Relaxed structures: KPdF6

A uniaxial stress strained KPdF6 along [1-100]. Positive strain is tensile. Indices refer to the conventional cell of the ordered crystal (R-3m). The atoms and the rest of the lattice relaxed, so that the only stress is the imposed one.

KPdF6 (R-3m), relaxed in r2SCAN (VASP):
{"group": "R-3m", "cell": {"a": 7.415, "c": 7.191}, "sites": [["F", "18h", 0.097, 0.5485, 0.3219], ["K", "3a", 0, 0, 0], ["Pd", "3b", 0, 0, 0.5]]}

KPdF6 (R-3m), relaxed in PBEsol (VASP):
{"group": "R-3m", "cell": {"a": 7.469, "c": 7.255}, "sites": [["F", "18h", 0.0991, 0.5496, 0.3203], ["K", "3a", 0, 0, 0], ["Pd", "3b", 0, 0, 0.5]]}

KPdF6 (R-3m), -1.2% uniaxial strain along [1-100], relaxed in r2SCAN (VASP):
{"group": "C2/m", "cell": {"a": 6.418, "b": 7.453, "c": 4.85, "beta": 101.91}, "sites": [["F", "4i", 0.2266, 0, 0.585], ["F", "8j", 0.0962, 0.3235, 0.7747], ["K", "2a", 0, 0, 0], ["Pd", "2d", 0, 0.5, 0.5]]}

KPdF6 (R-3m), -1.2% uniaxial strain along [1-100], relaxed in PBEsol (VASP):
{"group": "C2/m", "cell": {"a": 6.461, "b": 7.507, "c": 4.896, "beta": 101.75}, "sites": [["F", "4i", 0.2286, 0, 0.5839], ["F", "8j", 0.0946, 0.3251, 0.7717], ["K", "2a", 0, 0, 0], ["Pd", "2d", 0, 0.5, 0.5]]}

KPdF6 (R-3m), -2.4% uniaxial strain along [1-100], relaxed in r2SCAN (VASP):
{"group": "C2/m", "cell": {"a": 6.412, "b": 7.49, "c": 4.794, "beta": 101.3}, "sites": [["F", "4i", 0.2265, 0, 0.5884], ["F", "8j", 0.0962, 0.3241, 0.776], ["K", "2a", 0, 0, 0], ["Pd", "2d", 0, 0.5, 0.5]]}

KPdF6 (R-3m), -2.4% uniaxial strain along [1-100], relaxed in PBEsol (VASP):
{"group": "C2/m", "cell": {"a": 6.447, "b": 7.544, "c": 4.845, "beta": 101.06}, "sites": [["F", "4i", 0.2282, 0, 0.5875], ["F", "8j", 0.0944, 0.3258, 0.7726], ["K", "2a", 0, 0, 0], ["Pd", "2d", 0, 0.5, 0.5]]}

KPdF6 (R-3m), -3.6% uniaxial strain along [1-100], relaxed in r2SCAN (VASP):
{"group": "C2/m", "cell": {"a": 6.411, "b": 7.526, "c": 4.735, "beta": 100.69}, "sites": [["F", "4i", 0.2267, 0, 0.5917], ["F", "8j", 0.0963, 0.3247, 0.7773], ["K", "2a", 0, 0, 0], ["Pd", "2d", 0, 0.5, 0.5]]}

KPdF6 (R-3m), -3.6% uniaxial strain along [1-100], relaxed in PBEsol (VASP):
{"group": "C2/m", "cell": {"a": 6.435, "b": 7.582, "c": 4.794, "beta": 100.37}, "sites": [["F", "4i", 0.2276, 0, 0.5902], ["F", "8j", 0.0939, 0.3265, 0.7737], ["K", "2a", 0, 0, 0], ["Pd", "2d", 0, 0.5, 0.5]]}

KPdF6 (R-3m), -3.6% uniaxial strain along [1-100], other dimensions held, relaxed in r2SCAN (VASP):
{"group": "C2/m", "cell": {"a": 6.325, "b": 7.415, "c": 4.772, "beta": 100.57}, "sites": [["F", "4i", 0.2219, 0, 0.5869], ["F", "8j", 0.0952, 0.3227, 0.7764], ["K", "2a", 0, 0, 0], ["Pd", "2d", 0, 0.5, 0.5]]}

KPdF6 (R-3m), -3.6% uniaxial strain along [1-100], other dimensions held, relaxed in PBEsol (VASP):
{"group": "C2/m", "cell": {"a": 6.378, "b": 7.469, "c": 4.809, "beta": 100.49}, "sites": [["F", "4i", 0.2247, 0, 0.5871], ["F", "8j", 0.0939, 0.3243, 0.7739], ["K", "2a", 0, 0, 0], ["Pd", "2d", 0, 0.5, 0.5]]}
